Orthorhombic InAlBP3 from first principles

The starting structure is that of AlP (F-43m), with 1/3 of the Al replaced by B and 1/3 of the Al replaced by In in one ordered arrangement.

r2SCAN: meta-GGA DFT (our DFT code), gave the structure
HSE06: hybrid DFT (our DFT code), at the r2SCAN geometry

Computing times, on virtual CPUs of a shared AMD EPYC server
Method | k-points | One run
r2SCAN (our DFT code) | 7×2×5 | 64 s on 1 CPU
r2SCAN+D3(BJ)-ATM (our DFT code) | 7×2×5 | 28 s on 1 CPU
B1WC (VASP) | 4×1×3 | not given
HSE06 (our DFT code) | 5×2×4 | 2.1 min on 1 CPU
One run is the wall time to compute the 12-atom cell from scratch, at fixed geometry with those k-points, plus any analysis of its bands, orbitals and charges, which differs between methods. Semilocal runs correct the energies, forces and stresses of HSE06 (our DFT code) for a coarse k-mesh, and a single run's time leaves them out.

The formation energy's elemental references include orthorhombic P. For the thermal conductivity, force constants were fitted to randomly displaced supercells, with k-meshes of their own, for the phonons' Boltzmann equation with three-phonon, four-phonon and isotope scattering. The crystal is perfect, ordered and at its 0 K volume, and conduction and scattering by electrons are left out. With r2SCAN or PBEsol, half of about 90 measured crystals came within a fifth and nine in ten within a factor of 2, not counting the softest and most anharmonic, for which no value is given. A random alloy can conduct several times less than an ordered one, and tens of times less if its masses differ widely. A learned potential lacks long-range dipole forces, and is typically 10 to 25% from DFT. The HSE06 k-mesh is coarse, which can put its gap about 0.05 eV off.

data_InAlBP3
_symmetry_space_group_name_H-M 'Pmn21'
_symmetry_Int_Tables_number 31
_cell_length_a 3.717
_cell_length_b 11.441
_cell_length_c 5.282
_cell_angle_alpha 90
_cell_angle_beta 90
_cell_angle_gamma 90
loop_
_atom_site_label
_atom_site_fract_x
_atom_site_fract_y
_atom_site_fract_z
B1 0 0.5656 0.0247
Al1 0 0.9058 0.9889
P1 0 0.4452 0.3056
P2 0 0.077 0.2336
P3 0 0.7211 0.1907
In1 0 0.2707 0.0066

Band gap (eV): r2SCAN gives 0.79, HSE06 gives 1.20
Formation energy (eV/atom): r2SCAN gives −0.309
Volume per atom (Å³): r2SCAN gives 18.72
Mean lattice thermal conductivity at 300 K (W/(m K)): r2SCAN gives 18.0

In r2SCAN the gap is direct; the valence edge is mainly P p. PBEsol in our DFT code disagrees on the band gap, giving 0.33 eV.

At 0 K, r2SCAN finds no imaginary vibration at the zone centre.